Crystal record: SbB3N4 (Cm)

This crystal was derived from AlB3N4 (Cm; itself made from BN by substitution) by replacing Al by Sb.

The geometry is from rev-vdW-DF2 (VASP, 520 eV cutoff) under symmetry constraints. Single-point runs followed with the hybrid HSE06 (VASP). Values from r2SCAN+rVV10 (VASP) follow a separate relaxation.

Computing times, on virtual CPUs of a shared AMD EPYC server
Method | k-points | One run
rev-vdW-DF2 (VASP) | 10×10×3 | 93 s on 1 CPU
r2SCAN+rVV10 (VASP) | 10×10×3 | 4.2 min on 1 CPU
HLE17 (VASP) | 10×10×3 | 6.1 min on 1 CPU
ωB97X (VASP) | 6×6×2 | 4.7 min on 12 CPUs
HSE06 (VASP) | 6×6×2 | 5.6 min on 12 CPUs
One run is the wall time to compute the 8-atom cell from scratch, at fixed geometry with those k-points, plus any analysis of its bands, orbitals and charges, which differs between methods. Semilocal runs correct the energies, forces and stresses of HSE06 (VASP) for a coarse k-mesh, and a single run's time leaves them out.

The cell's proportions changed by 52% as it relaxed. Spin-orbit coupling is left out of the properties listed below, though the crystal holds Sb. The HSE06 k-mesh is coarse, which can put its gap about 0.05 eV off.

data_SbB3N4
_symmetry_space_group_name_H-M 'Cm'
_symmetry_Int_Tables_number 8
_cell_length_a 7.578
_cell_length_b 2.648
_cell_length_c 9.283
_cell_angle_alpha 90
_cell_angle_beta 98.41
_cell_angle_gamma 90
loop_
_atom_site_label
_atom_site_fract_x
_atom_site_fract_y
_atom_site_fract_z
B1 0.038 0 0.0034
B2 0.5393 0 0.7713
B3 0.494 0 0.2277
N1 0.0464 0 0.8482
N2 0.523 0 0.6141
N3 0.9786 0 0.2982
N4 0.5294 0 0.0774
Sb1 0.8568 0 0.4922

Property | Method and value
Band gap (eV) | rev-vdW-DF2 gives 0.12, HSE06 gives 0.56, r2SCAN+rVV10 gives 0.36
Formation energy (eV/atom) | rev-vdW-DF2 gives −0.650, r2SCAN+rVV10 gives −0.713
Volume per atom (Å³) | rev-vdW-DF2 gives 11.52, r2SCAN+rVV10 gives 11.72
Bulk modulus (GPa) | rev-vdW-DF2 gives 72

ωB97X typically makes a semiconductor's gap 4.2 eV too wide. The hybrid ωB97X in the program VASP disagrees on the band gap, giving 4.77 eV. The tight-binding model GFN1-xTB has no result, as it relaxes the crystal to another structure.

At 0 K, rev-vdW-DF2 finds no imaginary vibration at the zone centre, though r2SCAN+rVV10 finds almost no stiffness against one strain.